Relaxed structures: WMoSe2Te2

Sheets with different numbers of (001) layers were taken from layered WMoSe2Te2, stacked as in the bulk. Indices refer to the conventional cell of the ordered crystal (Pmn21). Each sheet stands free in vacuum, and its atoms and in-plane lattice relaxed.

WMoSe2Te2 (Pmn21), relaxed in PBE+D3(BJ) (VASP):
{"group": "Pmn2_1", "cell": {"a": 3.377, "b": 6.108, "c": 13.002}, "sites": [["Mo", "2a", 0, 0.0171, 0.009], ["Se", "2a", 0, 0.222, 0.4026], ["Se", "2a", 0, 0.2859, 0.8578], ["Te", "2a", 0, 0.6307, 0.1204], ["Te", "2a", 0, 0.871, 0.6624], ["W", "2a", 0, 0.6135, 0.493]]}

A sheet of WMoSe2Te2 (Pmn21), 1 layer, relaxed in r2SCAN+D3(BJ) (VASP):
6
Lattice="3.3864 0 0 0 6.1216 0 0 0 16.9596" pbc="T T F"
Se 0 4.345 6.517
Se 1.693 1.349 7.064
W 1.693 3.756 8.276
Mo 0 6.018 8.455
Te 0 2.258 9.93
Te 1.693 5.368 10.438

A sheet of WMoSe2Te2 (Pmn21), 1 layer, relaxed in PBE+D3(BJ) (VASP):
6
Lattice="3.3443 0 0 0 6.1162 0 0 0 16.9596" pbc="T T F"
Se 0 4.353 6.494
Se 1.672 1.365 7.05
W 1.672 3.745 8.277
Mo 0 6.014 8.452
Te 0 2.238 9.949
Te 1.672 5.358 10.458

A sheet of WMoSe2Te2 (Pmn21), 2 layers, relaxed in r2SCAN+D3(BJ) (VASP):
12
Lattice="3.3824 0 0 0 6.1231 0 0 0 23.4607" pbc="T T F"
Se 0 4.222 6.36
Se 1.691 1.232 6.907
W 1.691 3.634 8.122
Mo 0 5.893 8.304
Te 0 2.134 9.768
Te 1.691 5.244 10.295
Se 1.691 1.891 13.17
Se 0 4.889 13.727
W 0 2.489 14.925
Mo 1.691 0.229 15.112
Te 1.691 3.994 16.587
Te 0 0.887 17.09

A sheet of WMoSe2Te2 (Pmn21), 2 layers, relaxed in PBE+D3(BJ) (VASP):
12
Lattice="3.3577 0 0 0 6.1115 0 0 0 23.4607" pbc="T T F"
Se 0 4.307 6.455
Se 1.679 1.309 7.017
W 1.679 3.699 8.232
Mo 0 5.959 8.425
Te 0 2.201 9.885
Te 1.679 5.292 10.431
Se 1.679 1.804 13.038
Se 0 4.797 13.61
W 0 2.418 14.807
Mo 1.679 0.15 14.992
Te 1.679 3.917 16.484
Te 0 0.815 16.989

A sheet of WMoSe2Te2 (Pmn21), 3 layers, relaxed in r2SCAN+D3(BJ) (VASP):
18
Lattice="3.387 0 0 0 6.1212 0 0 0 29.9619" pbc="T T F"
Se 0 4.242 6.234
Se 1.694 1.25 6.783
W 1.694 3.653 7.994
Mo 0 5.908 8.181
Te 0 2.154 9.635
Te 1.694 5.259 10.169
Se 1.694 1.883 12.998
Se 0 4.886 13.566
W 0 2.479 14.748
Mo 1.694 0.225 14.945
Te 1.694 3.982 16.404
Te 0 0.89 16.93
Se 0 4.333 19.817
Se 1.694 1.342 20.367
W 1.694 3.742 21.573
Mo 0 6.002 21.753
Te 0 2.241 23.23
Te 1.694 5.35 23.733

A sheet of WMoSe2Te2 (Pmn21), 3 layers, relaxed in PBE+D3(BJ) (VASP):
18
Lattice="3.3671 0 0 0 6.1096 0 0 0 29.9619" pbc="T T F"
Se 0 4.256 6.472
Se 1.684 1.256 7.034
W 1.684 3.65 8.248
Mo 0 5.906 8.443
Te 0 2.155 9.889
Te 1.684 5.243 10.447
Se 1.684 1.834 12.974
Se 0 4.837 13.565
W 0 2.446 14.74
Mo 1.684 0.191 14.935
Te 1.684 3.942 16.399
Te 0 0.864 16.937
Se 0 4.363 19.55
Se 1.684 1.375 20.117
W 1.684 3.754 21.32
Mo 0 6.02 21.501
Te 0 2.256 22.993
Te 1.684 5.36 23.496
